Sr4Ni4Sn2SiGe5 (Cm)

Sr4Ni4Sn2SiGe5 was modelled from SrNiSi2 (Cmcm) by replacing 25% of the Si by Sn in an ordered pattern, then replacing 83.3% of the Si by Ge in an ordered pattern.

How was it computed?
Structure relaxed by r2SCAN in our DFT code. Also run on that structure: the hybrid HSE06 (our DFT code). Relaxed separately: PBEsol (our DFT code) and the machine-learned potential SevenNet-0.

Computing times, on virtual CPUs of a shared AMD EPYC server
Method | k-points | One run
r2SCAN (our DFT code) | 6×6×4 | 3.1 min on 2 CPUs
r2SCAN (VASP) | 6×6×4 | not given
PBEsol (our DFT code) | 6×6×4 | 3.7 min on 1 CPU
r2SCAN (our DFT code, second run) | 6×6×4 | 2 min on 2 CPUs
HSE06 (our DFT code) | 6×6×4 | 2.1 min on 12 CPUs
HSEsol (our DFT code) | 6×6×4 | 2 min on 12 CPUs
SevenNet-0 | n/a | under 1 s on 1 CPU
One run is the wall time to compute the 16-atom cell from scratch, at fixed geometry with those k-points, plus any analysis of its bands, orbitals and charges, which differs between methods.

The properties listed below are for a state with no moment on Ni. HSE06 tends to make a metal's bands too wide and its moments too large, so a GGA is often nearer to measurement. The density of states is a broadened average over interpolated bands, and can be 20% or more from the value at the Fermi level itself.

What does the calculation predict?
Property | r2SCAN | HSE06 | PBEsol | SevenNet-0
Formation energy (eV/atom) | −0.514 | n/a | −0.543 | −0.527
Volume per atom (Å³) | 20.70 | n/a | 20.18 | 21.21
Bulk modulus (GPa) | n/a | n/a | n/a | 67
Density of states within 0.4 eV of E_F (states/eV per atom) | 0.46 | 0.36 | 0.48 | n/a

It has no band gap in r2SCAN. It has none in HSE06 or HSEsol either.

What is known of its stability?
At 0 K, SevenNet-0 finds no imaginary vibration in a supercell of 64 atoms. Its r2SCAN energy of mixing from Sr2Ni2SnSi3 and Sr2Ni2SnGe3 in the Cm structure is +6 meV/atom.

Where are the atoms?
The crystal is monoclinic, Cm (No. 8), with a = 8.963 Å, b = 8.508 Å, c = 8.976 Å, β = 104.6°. Its sites are Sn 2a (0.345, 0, 0.910), 2a (0.994, 0, 0.500); Si 2a (0.856, 0, 0.917); Ge 4b (0.398, 0.266, 0.089), 2a (0.512, 0, 0.502), 4b (0.248, 0.258, 0.502); Ni 2a (0.291, 0, 0.616), 2a (0.782, 0, 0.653), 4b (0.465, 0.240, 0.361); Sr 2a (0.186, 0, 0.219), 2a (0.672, 0, 0.210), 4b (0.070, 0.256, 0.785).